Orthorhombic TbCoHg from first principles

The starting structure is that of CeRhZn (Pnma), with Ce replaced by Tb, Rh replaced by Co, and Zn replaced by Hg.

VASP relaxed the atoms and the lattice in PBE, with PBE PAW potentials (Co, Tb_3, Hg), a 520 eV cutoff, Gaussian smearing of 0.1 eV and 4×7×2 k-points along the computed cell's own vectors. The spins are collinear and spin–orbit coupling is left out, so no moment has an orbital part. An atom's moment is the part within a sphere round it, so the atoms' moments needn't add up to the cell's. In a test, such moments on V to Ni lay typically 0.2 to 0.4 μB from measured ordered moments. In a test, a search of spin orders like the one below ended with antiparallel spins for three in four known antiferromagnets, and with parallel ones for seven in eight ferromagnets.

Computing times, on virtual CPUs of a shared server
Method | k-points | Work | Runs | Total CPU time
PBE (VASP) | 4×7×2 | 1 cell of 24 atoms, relaxed | 4 | 23 h
A total includes any relaxation, mostly from another method's geometry, and further runs for band edges, spin states, other properties or references, whose cells and meshes can differ.

The 4f electrons of Tb are frozen in the core, as in Tb³⁺, so no computed moment includes theirs. By Hund's rules the free ion has 9 μB, from spin and orbit together, and a crystal's field can lower that. The PBE formation energy is against the pure elements, each relaxed by the same method, and has no fitted corrections. In a test on known compounds, such values lay typically 0.05 eV per atom from measured enthalpies, and over 0.18 in one case of ten. It doesn't show whether the crystal is stable against other compounds.

The crystal is orthorhombic (Pnma). Its 24-atom cell in JSON:
{"lattice_angstrom": [[7.3344, 0.0, 0.0], [0.0, 3.9135, 0.0], [0.0, 0.0, 16.7036]], "species": ["Co", "Co", "Co", "Co", "Co", "Co", "Co", "Co", "Tb", "Tb", "Tb", "Tb", "Tb", "Tb", "Tb", "Tb", "Hg", "Hg", "Hg", "Hg", "Hg", "Hg", "Hg", "Hg"], "fractional": [[0.244, 0.75, 0.9421], [0.7564, 0.75, 0.3096], [0.2564, 0.75, 0.1904], [0.2436, 0.25, 0.6904], [0.256, 0.25, 0.4421], [0.756, 0.25, 0.0579], [0.744, 0.75, 0.5579], [0.7436, 0.25, 0.8096], [0.1584, 0.25, 0.0614], [0.3416, 0.75, 0.5614], [0.5565, 0.25, 0.2167], [0.6584, 0.25, 0.4386], [0.4435, 0.75, 0.7833], [0.0565, 0.25, 0.2833], [0.9435, 0.75, 0.7167], [0.8416, 0.75, 0.9386], [0.6122, 0.25, 0.6535], [0.9973, 0.75, 0.4309], [0.4973, 0.75, 0.0691], [0.8878, 0.75, 0.1535], [0.3878, 0.75, 0.3465], [0.0027, 0.25, 0.5691], [0.1122, 0.25, 0.8465], [0.5027, 0.25, 0.9309]]}

Spin moments in μB, without the 4f electrons of Tb, in the same order of atoms:
PBE: 0.62 −0.39 −0.39 −0.39 0.62 0.62 0.62 −0.39 −0.05 −0.05 0.04 −0.05 0.04 0.04 0.04 −0.05 0.00 0.00 0.00 0.00 0.00 0.00 0.00 0.00

Net spin moment of the 24-atom cell, without the 4f electrons of Tb: PBE gives 0.88 μB
Formation energy: PBE gives −0.157 eV/atom
Volume: PBE gives 19.98 Å³ per atom

In PBE the state given has antiparallel spins that don't cancel, and no gap or one of under 0.1 eV. Its spins started with sizes of 2.5 μB on Co. The crystal was first relaxed from a start with parallel spins, and two other patterns of signs were then tried at that geometry. The first state is the one given. The nearest other had antiparallel spins that cancel, and lay 3 meV per atom of Co above it. So small a difference leaves the true order open. The relaxation kept the symmetry of the atoms and their starting spins. Any distortions of under 0.02 Å were then averaged out.